Monoclinic Ga2BAs2Sb from first principles

This crystal was modelled from Ga2AlAs2Sb (Cm; itself made from GaAs by substitution) by replacing Al by B.

Method
PBE: plane-wave DFT (VASP), gave the structure
PET-OMat-S: machine-learned potential, relaxed for itself

Computing times, on virtual CPUs of a shared server
Method | k-points | One run
PBE (VASP) | 9×9×7 | 3.8 min on 2 CPUs
PET-OMat-S | n/a | under 1 s on 1 CPU
One run is the wall time to compute the 6-atom cell from scratch, at fixed geometry with those k-points, plus any analysis of its bands, orbitals and charges, which differs between methods.

The density of states is a broadened average over interpolated bands, and can be 20% or more from the value at the Fermi level itself. The orbitals' densities at the program's own Fermi level add up to more than the PBE density of states. Two such values in three are over 10% too low, and some by half.

Structure
The crystal is monoclinic (Cm). Its primitive cell in JSON:
{"lattice_angstrom": [[6.5526, -1.9576, -0.0103], [6.5526, 1.9576, -0.0103], [-2.3908, 0.0, 5.1186]], "species": ["B", "Ga", "Ga", "As", "As", "Sb"], "fractional": [[0.009, 0.009, 0.0129], [0.6532, 0.6532, 0.6653], [0.3368, 0.3368, 0.3106], [0.5033, 0.5033, 0.2081], [0.1491, 0.1491, 0.9272], [0.8486, 0.8486, 0.626]]}

Properties
Method | Formation energy (eV/atom) | Volume per atom (Å³) | Bulk modulus (GPa) | Density of states at E_F (states/eV per atom)
PBE | −0.007 | 21.87 | n/a | 0.04
PET-OMat-S | 0.000 | 21.85 | 68 | n/a

It has no band gap in PBE.

Stability
At 0 K, PET-OMat-S finds no imaginary vibration in a supercell of 48 atoms.